Relaxed structures: Li7Mg

One point defect at a time was put into Li7Mg: Li vacancy (site 3 of 3); H interstitial. The perfect cell has 48 atoms. Its lattice was held, and the atoms relaxed.

A neutral Li vacancy (site 3 of 3) in Li7Mg (P-6m2), 48-atom cell, relaxed in PBEsol:
{"group": "Amm2", "cell": {"a": 10.062, "b": 18.224, "c": 10.522}, "sites": [["Li", "2a", 0, 0, 0.3332], ["Li", "2b", 0.5, 0, 0.3359], ["Li", "2b", 0.5, 0, 0.8328], ["Li", "4c", 0.2537, 0, 0.1715], ["Li", "4d", 0, 0.0818, 0.0812], ["Li", "4d", 0, 0.0824, 0.5858], ["Li", "4d", 0, 0.1619, 0.8308], ["Li", "4d", 0, 0.1677, 0.3326], ["Li", "4d", 0, 0.2494, 0.0826], ["Li", "4e", 0.5, 0.0824, 0.0825], ["Li", "4e", 0.5, 0.0837, 0.5848], ["Li", "4e", 0.5, 0.1659, 0.8335], ["Li", "4e", 0.5, 0.1665, 0.3332], ["Li", "4e", 0.5, 0.2487, 0.0827], ["Li", "8f", 0.2486, 0.0844, 0.4199], ["Li", "8f", 0.2492, 0.2489, 0.9148], ["Li", "8f", 0.2494, 0.0818, 0.9171], ["Li", "8f", 0.2529, 0.1683, 0.6639], ["Mg", "4c", 0.2487, 0, 0.6684], ["Mg", "8f", 0.2502, 0.1653, 0.1659]]}

A neutral H interstitial in Li7Mg (P-6m2), 48-atom cell, relaxed in PBEsol:
49
Lattice="0 0 10.0625 0 10.5219 0 -9.1122 -5.261 0" pbc="T T T"
Li -9.107 -1.756 0.023
Li -6.073 -1.764 0.009
Li -7.585 0.834 0.03
Li -4.533 0.884 0.002
Li -1.477 0.891 0.03
Li -9.106 3.484 0.002
Li -7.583 6.141 0.009
Li -4.518 -0.859 2.49
Mg -9.09 1.71 2.53
Li -6.062 1.693 2.53
Mg -2.988 1.756 2.53
Li -7.59 4.342 2.49
Li -4.563 4.378 2.517
Li -1.57 4.414 2.502
Mg -6.039 6.994 2.494
Li -3.035 7.023 2.517
Li -1.46 9.664 2.53
Li -9.031 -3.47 2.592
Li -7.585 -0.966 2.592
H -7.636 -2.606 3.799
Li -7.611 -4.281 4.958
Li -9.072 -1.777 4.972
Li -6.173 -1.79 4.958
Li -3.107 -1.766 5.025
Li -4.596 0.874 5.029
Li -3.016 3.489 5.034
Li -6.099 3.574 5.025
Li -4.525 6.12 5.037
Li -1.492 6.128 5.034
Li -0.017 8.804 5.029
Li -7.603 0.933 5.065
Li -1.572 0.857 5.065
Mg -6.084 -3.502 7.518
Li -7.596 -0.866 7.538
Li -4.607 -0.875 7.52
Li -0.01 1.751 7.538
Li -7.621 4.427 7.52
Li -1.507 4.377 7.523
Li -1.529 -0.875 7.559
Li -6.082 1.762 7.559
Mg -3.051 1.75 7.564
Li -4.548 4.384 7.553
Li -3.033 7.008 7.553
Mg -0.004 7.028 7.564
Li -3.018 -1.74 10.042
Li -6.076 3.484 10.042
Li -4.565 6.143 10.045
Li -3.038 3.505 10.06
Li -1.518 6.14 10.06
